Computed properties of Ta3MoS5Se3 (Cm)

Ta3MoS5Se3 was modelled from W3MoS5Se3 (Cm; itself made from WS2 by substitution) by replacing W by Ta.

How was it computed?
The geometry is from PBE+D3(BJ) (VASP, 450 eV cutoff) under symmetry constraints.

Computing times, on virtual CPUs of a shared server
Method | k-points | One run
PBE+D3(BJ) (VASP) | 9×5×9 | 3 min on 8 CPUs
r2SCAN (VASP) | 9×5×9 | 5.1 min on 12 CPUs
One run is the wall time to compute the 12-atom cell from scratch, at fixed geometry with those k-points, plus any analysis of its bands, orbitals and charges, which differs between methods.

The density of states is a broadened average over interpolated bands, and can be 20% or more from the value at the Fermi level itself. The orbitals' densities at the program's own Fermi level add up to more than the PBE+D3(BJ) density of states. Two such values in three are over 10% too low, and some by half. The formation energy's elemental references include the S8 molecule.

Where are the atoms?
data_Ta3MoS5Se3
_symmetry_space_group_name_H-M 'Cm'
_symmetry_Int_Tables_number 8
_cell_length_a 25.109
_cell_length_b 3.317
_cell_length_c 5.744
_cell_angle_alpha 90
_cell_angle_beta 102.94
_cell_angle_gamma 90
loop_
_atom_site_label
_atom_site_fract_x
_atom_site_fract_y
_atom_site_fract_z
S1 0.443 0 0.1079
S2 0.0596 0 0.4001
S3 0.6836 0 0.0128
S4 0.943 0 0.6087
S5 0.5588 0 0.8869
Se1 0.1908 0 0.527
Se2 0.309 0 0.9773
Se3 0.8093 0 0.476
Mo1 0.1215 0 0.792
Ta1 0.3804 0 0.7135
Ta2 0.8806 0 0.2127
Ta3 0.6205 0 0.285

What does the calculation predict?
Property | PBE+D3(BJ)
Formation energy (eV/atom) | −0.974
Volume per atom (Å³) | 19.43
Density of states within 0.4 eV of E_F (states/eV per atom) | 0.55

It has no band gap in PBE+D3(BJ).